Relaxed structures: Zr4CSb2As

Films of Zr4CSb2As with (11-20) faces were cut to different thicknesses. Each has the bulk's composition, and bare surfaces. The in-plane lattice was held at the bulk's, and all atoms relaxed.

Zr4CSb2As (P-3m1), relaxed in PBEsol:
{"group": "P-3m1", "cell": {"a": 3.613, "c": 13.794}, "sites": [["As", "1b", 0, 0, 0.5], ["C", "1a", 0, 0, 0], ["Sb", "2d", "1/3", "2/3", 0.7619], ["Zr", "2d", "1/3", "2/3", 0.0849], ["Zr", "2d", "1/3", "2/3", 0.3858]]}

The (11-20) surface of Zr4CSb2As (P-3m1), 3.6 Å film, relaxed in r2SCAN:
16
Lattice="13.661 0 0 0 6.3993 0 0 0 14.8072" pbc="T T F"
Sb 3.309 0.305 5.804
Sb 10.352 6.095 5.804
As 6.831 3.2 6.249
C 0 3.2 7.097
Zr 8.567 1.472 7.249
Zr 12.176 1.533 7.188
Zr 1.485 4.867 7.188
Zr 5.094 4.927 7.249
Zr 1.485 1.667 7.62
Zr 5.094 1.728 7.558
Zr 8.567 4.672 7.558
Zr 12.176 4.732 7.62
C 0 0 7.71
As 6.831 0 8.558
Sb 10.352 2.895 9.003
Sb 3.309 3.504 9.003

The (11-20) surface of Zr4CSb2As (P-3m1), 3.6 Å film, relaxed in PBEsol:
16
Lattice="13.7947 0 0 0 6.2581 0 0 0 14.8072" pbc="T T F"
Sb 3.322 0.411 5.851
Sb 10.472 5.847 5.851
As 6.897 3.129 6.268
Zr 12.314 1.48 7.111
C 0 3.129 7.113
Zr 1.481 4.778 7.111
Zr 8.652 1.39 7.197
Zr 5.143 4.868 7.197
Zr 5.143 1.739 7.61
Zr 8.652 4.519 7.61
C 0 0 7.694
Zr 1.481 1.649 7.697
Zr 12.314 4.609 7.697
As 6.897 0 8.539
Sb 10.472 2.718 8.956
Sb 3.322 3.54 8.956

The (11-20) surface of Zr4CSb2As (P-3m1), 5.4 Å film, relaxed in r2SCAN:
24
Lattice="13.661 0 0 0 6.3993 0 0 0 16.6144" pbc="T T F"
Sb 3.202 0.771 6.135
Sb 10.46 5.628 6.135
As 6.831 3.2 6.244
Zr 8.345 1.12 6.586
Zr 5.316 5.279 6.586
Zr 12.612 1.212 6.662
Zr 1.049 5.188 6.662
C 0 3.2 6.831
C 0 0 8.307
As 6.831 0 8.307
Zr 5.187 2.034 8.307
Sb 10.354 2.127 8.307
Zr 1.329 2.192 8.307
Zr 12.332 4.208 8.307
Sb 3.307 4.272 8.307
Zr 8.474 4.365 8.307
C 0 3.2 9.783
Zr 8.345 1.12 10.028
Zr 12.612 1.212 9.953
Zr 1.049 5.188 9.953
Zr 5.316 5.279 10.028
As 6.831 3.2 10.37
Sb 3.202 0.771 10.479
Sb 10.46 5.628 10.479

The (11-20) surface of Zr4CSb2As (P-3m1), 5.4 Å film, relaxed in PBEsol:
24
Lattice="13.7947 0 0 0 6.2581 0 0 0 16.6144" pbc="T T F"
As 6.897 3.129 6.213
Sb 3.25 0.766 6.291
Sb 10.545 5.492 6.291
Zr 8.416 1.093 6.607
Zr 5.379 5.165 6.607
Zr 12.735 1.184 6.681
Zr 1.06 5.074 6.681
C 0 3.129 6.818
C 0 0 8.307
As 6.897 0 8.307
Zr 1.319 2.12 8.307
Zr 5.287 2.052 8.307
Sb 10.472 2.051 8.307
Zr 12.475 4.138 8.307
Sb 3.323 4.208 8.307
Zr 8.507 4.206 8.307
C 0 3.129 9.797
Zr 12.735 1.184 9.934
Zr 1.06 5.074 9.934
Zr 8.416 1.093 10.007
Zr 5.379 5.165 10.007
Sb 3.25 0.766 10.324
Sb 10.545 5.492 10.324
As 6.897 3.129 10.401

The (11-20) surface of Zr4CSb2As (P-3m1), 7.2 Å film, relaxed in r2SCAN:
32
Lattice="13.661 0 0 0 6.3993 0 0 0 18.4217" pbc="T T F"
Sb 3.222 0.813 6.144
As 6.831 3.2 6.064
Sb 10.439 5.586 6.144
Zr 8.341 1.105 6.574
Zr 5.32 5.295 6.574
Zr 12.529 1.228 6.75
Zr 1.132 5.171 6.75
C 0 3.2 6.881
Zr 5.257 2.097 8.112
Zr 8.404 4.302 8.112
C 0 0 8.279
Zr 1.269 2.129 8.313
Sb 10.307 2.16 8.283
Sb 3.354 4.239 8.283
Zr 12.392 4.271 8.313
As 6.831 0 8.381
As 6.831 3.2 10.04
Sb 3.354 1.04 10.139
Zr 12.392 1.071 10.109
C 0 3.2 10.143
Zr 1.269 5.328 10.109
Sb 10.307 5.36 10.139
Zr 8.404 1.103 10.31
Zr 5.257 5.297 10.31
C 0 0 11.541
Zr 1.132 1.972 11.671
Zr 12.529 4.428 11.671
Zr 5.32 2.095 11.847
Zr 8.341 4.304 11.847
Sb 10.439 2.386 12.278
Sb 3.222 4.013 12.278
As 6.831 0 12.358

The (11-20) surface of Zr4CSb2As (P-3m1), 7.2 Å film, relaxed in PBEsol:
32
Lattice="13.7947 0 0 0 6.2581 0 0 0 18.4217" pbc="T T F"
As 6.897 3.129 6.064
Sb 3.26 0.794 6.327
Sb 10.535 5.464 6.327
Zr 8.374 1.06 6.603
Zr 5.42 5.198 6.603
Zr 12.681 1.193 6.766
Zr 1.113 5.065 6.766
C 0 3.129 6.883
Zr 5.33 2.084 8.131
Zr 8.465 4.174 8.131
C 0 0 8.31
Zr 1.261 2.079 8.341
Sb 10.417 2.074 8.29
Sb 3.378 4.185 8.29
Zr 12.533 4.179 8.341
As 6.897 0 8.411
As 6.897 3.129 10.011
Sb 3.378 1.055 10.131
Zr 12.533 1.05 10.08
C 0 3.129 10.112
Zr 1.261 5.208 10.08
Sb 10.417 5.203 10.131
Zr 8.465 1.045 10.291
Zr 5.33 5.213 10.291
C 0 0 11.538
Zr 1.113 1.936 11.655
Zr 12.681 4.322 11.655
Zr 5.42 2.069 11.819
Zr 8.374 4.189 11.819
Sb 10.535 2.335 12.095
Sb 3.26 3.923 12.095
As 6.897 0 12.357

The (11-20) surface of Zr4CSb2As (P-3m1), 9.0 Å film, relaxed in r2SCAN:
40
Lattice="13.661 0 0 0 6.3993 0 0 0 20.2289" pbc="T T F"
As 6.831 3.2 5.997
Sb 3.163 0.805 6.073
Sb 10.498 5.594 6.073
Zr 8.406 1.139 6.454
Zr 5.255 5.26 6.454
Zr 12.571 1.214 6.781
Zr 1.09 5.185 6.781
C 0 3.2 6.949
Zr 5.245 2.075 8
Zr 8.416 4.325 8
As 6.831 0 8.149
C 0 0 8.348
Sb 10.314 2.144 8.265
Sb 3.347 4.256 8.265
Zr 1.277 2.168 8.399
Zr 12.384 4.232 8.399
Zr 8.29 1.039 10.114
Sb 3.419 1.074 10.114
Zr 12.462 1.062 10.114
C 0 3.2 10.114
As 6.831 3.2 10.114
Zr 1.199 5.337 10.114
Sb 10.242 5.325 10.114
Zr 5.371 5.36 10.114
Zr 1.277 2.168 11.83
Zr 12.384 4.232 11.83
C 0 0 11.881
Sb 10.314 2.144 11.964
Sb 3.347 4.256 11.964
As 6.831 0 12.08
Zr 5.245 2.075 12.229
Zr 8.416 4.325 12.229
C 0 3.2 13.28
Zr 12.571 1.214 13.447
Zr 1.09 5.185 13.447
Zr 8.406 1.139 13.775
Zr 5.255 5.26 13.775
Sb 3.163 0.805 14.156
As 6.831 3.2 14.232
Sb 10.498 5.594 14.156

The (11-20) surface of Zr4CSb2As (P-3m1), 9.0 Å film, relaxed in PBEsol:
40
Lattice="13.7947 0 0 0 6.2581 0 0 0 20.2289" pbc="T T F"
As 6.897 3.129 6.022
Sb 3.217 0.801 6.29
Sb 10.578 5.457 6.29
Zr 8.466 1.109 6.514
Zr 5.328 5.149 6.514
Zr 12.701 1.183 6.813
Zr 1.094 5.075 6.813
C 0 3.129 6.954
Zr 5.342 2.093 8.099
Zr 8.452 4.166 8.099
As 6.897 0 8.192
Sb 10.438 2.072 8.302
Sb 3.356 4.187 8.302
C 0 0 8.375
Zr 1.274 2.096 8.413
Zr 12.52 4.162 8.413
Zr 8.376 1.018 10.114
Sb 3.442 1.062 10.114
Zr 12.609 1.054 10.114
C 0 3.129 10.114
As 6.897 3.129 10.114
Zr 1.186 5.204 10.114
Zr 5.419 5.24 10.114
Sb 10.353 5.196 10.114
Zr 1.274 2.096 11.816
Zr 12.52 4.162 11.816
C 0 0 11.854
Sb 10.438 2.072 11.927
Sb 3.356 4.187 11.927
As 6.897 0 12.037
Zr 5.342 2.093 12.13
Zr 8.452 4.166 12.13
C 0 3.129 13.275
Zr 12.701 1.183 13.415
Zr 1.094 5.075 13.415
Zr 8.466 1.109 13.715
Zr 5.328 5.149 13.715
Sb 3.217 0.801 13.939
Sb 10.578 5.457 13.939
As 6.897 3.129 14.207
